Crystal record: NiCu3As2 (P-4m2)

NiCu3As2 was built from PtCu3As2 (P-4m2; itself made from Cu2As by substitution) by replacing Pt by Ni.

GPAW relaxed the cell in LDA, with GPAW's LDA PAW data sets, plane waves to 600 eV, Gaussian smearing of 0.1 eV. A copy was also relaxed with the machine-learned potential MACE-MPA-0.

Computing times, on virtual CPUs of a shared server
Method | k-points | One run
LDA (GPAW) | 10×10×7 | 2.8 min on 2 CPUs
SCAN (VASP) | 10×10×7 | not given
MACE-MPA-0 | n/a | under 1 s on 1 CPU
One run is the wall time to compute the 6-atom cell from scratch, at fixed geometry with those k-points, plus any analysis of its bands, orbitals and charges, which differs between methods.

The density of states is a broadened average over interpolated bands, and can be 20% or more from the value at the Fermi level itself. The properties listed below are for a state with no moment on Ni.

The crystal is tetragonal (P-4m2). Its primitive cell in JSON:
{"lattice_angstrom": [[0.0, 2.6136, -2.6136], [0.0, 2.6136, 2.6136], [5.7004, 0.0, 0.0]], "species": ["Cu", "Cu", "Cu", "As", "As", "Ni"], "fractional": [[0.5, 0.5, 0.0], [0.5, 0.0, 0.2997], [0.0, 0.5, 0.7003], [0.5, 0.0, 0.7179], [0.0, 0.5, 0.2821], [0.0, 0.0, 0.0]]}

At 0 K, MACE-MPA-0 finds no imaginary vibration in a supercell of 48 atoms.

Property | LDA | MACE-MPA-0
Formation energy (eV/atom) | −0.070 | −0.049
Volume per atom (Å³) | 12.98 | 14.09
Bulk modulus (GPa) | n/a | 109
Density of states at E_F (states/eV per atom) | 0.39 | n/a

It has no band gap in LDA, and the states at the Fermi level are mainly Ni d and Cu d.